Relaxed structures: Ga5P4Sb

In Ga5P4Sb, every Ga atom was replaced by B, Al or In. Each began in the structure of Ga5P4Sb, and the atoms and the lattice relaxed within its symmetry.

B5P4Sb (Imm2), relaxed in r2SCAN (our DFT code):
{"group": "Imm2", "cell": {"a": 3.302, "b": 16.538, "c": 4.679}, "sites": [["B", "2b", 0, 0.5, 0.0555], ["B", "4d", 0, 0.1118, 0.9848], ["B", "4d", 0, 0.3002, 0.9898], ["P", "4d", 0, 0.204, 0.245], ["P", "4d", 0, 0.3953, 0.2505], ["Sb", "2a", 0, 0, 0.2543]]}

B5P4Sb (Imm2), relaxed in PBEsol (our DFT code):
{"group": "Imm2", "cell": {"a": 3.288, "b": 16.473, "c": 4.658}, "sites": [["B", "2b", 0, 0.5, 0.0568], ["B", "4d", 0, 0.1121, 0.9844], ["B", "4d", 0, 0.3002, 0.9895], ["P", "4d", 0, 0.2042, 0.2456], ["P", "4d", 0, 0.3952, 0.2504], ["Sb", "2a", 0, 0, 0.2534]]}

B5P4Sb (Imm2), relaxed in LDA (CP2K):
{"group": "Imm2", "cell": {"a": 3.27, "b": 16.366, "c": 4.629}, "sites": [["B", "2b", 0, 0.5, 0.9447], ["B", "4d", 0, 0.1118, 0.0153], ["B", "4d", 0, 0.3002, 0.0103], ["P", "4d", 0, 0.204, 0.7545], ["P", "4d", 0, 0.3952, 0.7496], ["Sb", "2a", 0, 0, 0.7459]]}

Al5P4Sb (Imm2), relaxed in LDA (CP2K):
{"group": "Imm2", "cell": {"a": 3.932, "b": 19.677, "c": 5.544}, "sites": [["Al", "2b", 0, 0.5, 0.9567], ["Al", "4d", 0, 0.1102, 0.011], ["Al", "4d", 0, 0.3, 0.0096], ["P", "4d", 0, 0.2044, 0.7509], ["P", "4d", 0, 0.395, 0.7493], ["Sb", "2a", 0, 0, 0.7518]]}

In5P4Sb (Imm2), relaxed in LDA (CP2K):
{"group": "Imm2", "cell": {"a": 4.216, "b": 21.099, "c": 5.951}, "sites": [["In", "2b", 0, 0.5, 0.0395], ["In", "4d", 0, 0.1092, 0.991], ["In", "4d", 0, 0.3005, 0.9901], ["P", "4d", 0, 0.2043, 0.2489], ["P", "4d", 0, 0.3957, 0.2513], ["Sb", "2a", 0, 0, 0.248]]}

Al5P4Sb (Imm2), held on the lattice of Ga5P4Sb, relaxed in r2SCAN (our DFT code):
{"group": "Imm2", "cell": {"a": 3.949, "b": 19.757, "c": 5.575}, "sites": [["Al", "2b", 0, 0.5, 0.0445], ["Al", "4d", 0, 0.1103, 0.9886], ["Al", "4d", 0, 0.3, 0.9903], ["P", "4d", 0, 0.2044, 0.2491], ["P", "4d", 0, 0.3949, 0.2508], ["Sb", "2a", 0, 0, 0.248]]}

Al5P4Sb (Imm2), held on the lattice of Ga5P4Sb, relaxed in PBEsol (our DFT code):
{"group": "Imm2", "cell": {"a": 3.939, "b": 19.701, "c": 5.558}, "sites": [["Al", "2b", 0, 0.5, 0.0455], ["Al", "4d", 0, 0.1106, 0.9886], ["Al", "4d", 0, 0.3001, 0.9896], ["P", "4d", 0, 0.2047, 0.2494], ["P", "4d", 0, 0.3948, 0.2509], ["Sb", "2a", 0, 0, 0.2474]]}

Al5P4Sb (Imm2), held on the lattice of Ga5P4Sb, relaxed in LDA (CP2K):
{"group": "Imm2", "cell": {"a": 3.912, "b": 19.564, "c": 5.519}, "sites": [["Al", "2b", 0, 0.5, 0.0437], ["Al", "4d", 0, 0.1103, 0.9889], ["Al", "4d", 0, 0.3001, 0.9901], ["P", "4d", 0, 0.2045, 0.2493], ["P", "4d", 0, 0.395, 0.2509], ["Sb", "2a", 0, 0, 0.248]]}
